Computed properties of Sr2GaSe4 (P21/c)

Sr2GaSe4 was modelled from Ba2GaSe4 (P21/c) by replacing Ba by Sr.

How was it computed?
PBEsol: plane-wave DFT (our DFT code), gave the structure
HSE06: hybrid DFT (VASP), at the PBEsol geometry
PET-OMat-S: machine-learned potential, relaxed for itself

Computing times, on virtual CPUs of a shared AMD EPYC server
Method | k-points | One run
PBEsol (our DFT code) | 2×3×1 | 76 s on 8 CPUs
r2SCAN (our DFT code) | 2×3×1 | 1.7 min on 12 CPUs
TASK (VASP) | 2×3×1 | not given
HSE06 (VASP) | 1×2×1 | not given
DD-r2SCANH (our DFT code) | 1×2×1 | 56 s on 12 CPUs
PET-OMat-S | n/a | under 1 s on 1 CPU
One run is the wall time to compute the 56-atom cell from scratch, at fixed geometry with those k-points, plus any analysis of its bands, orbitals and charges, which differs between methods. One run of DD-r2SCANH (our DFT code) leaves out the run for its permittivity.

What does the calculation predict?
Method | Band gap (eV) | Formation energy (eV/atom) | Volume per atom (Å³) | Bulk modulus (GPa)
PBEsol | 0.78 | −1.383 | 26.71 | 36
HSE06 | 1.70 | n/a | n/a | n/a
PET-OMat-S | n/a | −1.375 | 28.51 | 31

In PBEsol the gap is nearly direct; the valence edge is mainly Se p; the conduction edge is mainly Se p.

What is known of its stability?
At 0 K, PBEsol finds no imaginary vibration at the zone centre.

Where are the atoms?
The crystal is monoclinic, P21/c (No. 14), with a = 12.665 Å, b = 6.117 Å, c = 19.940 Å, β = 104.4°. Its sites are Ga 4e (0.8895, 0.163, 0.0981), 4e (0.3026, 0.173, 0.4001); Se 4e (0.0499, 0.262, 0.1837), 4e (0.1159, 0.755, 0.0187), 4e (0.1152, 0.271, 0.3890), 4e (0.7210, 0.281, 0.1249), 4e (0.3092, 0.566, 0.1790), 4e (0.3121, 0.959, 0.1775), 4e (0.4287, 0.269, 0.3361), 4e (0.3902, 0.262, 0.0215); Sr 4e (0.1099, 0.767, 0.2200), 4e (0.1473, 0.258, 0.0516), 4e (0.3770, 0.761, 0.0396), 4e (0.5248, 0.265, 0.1884).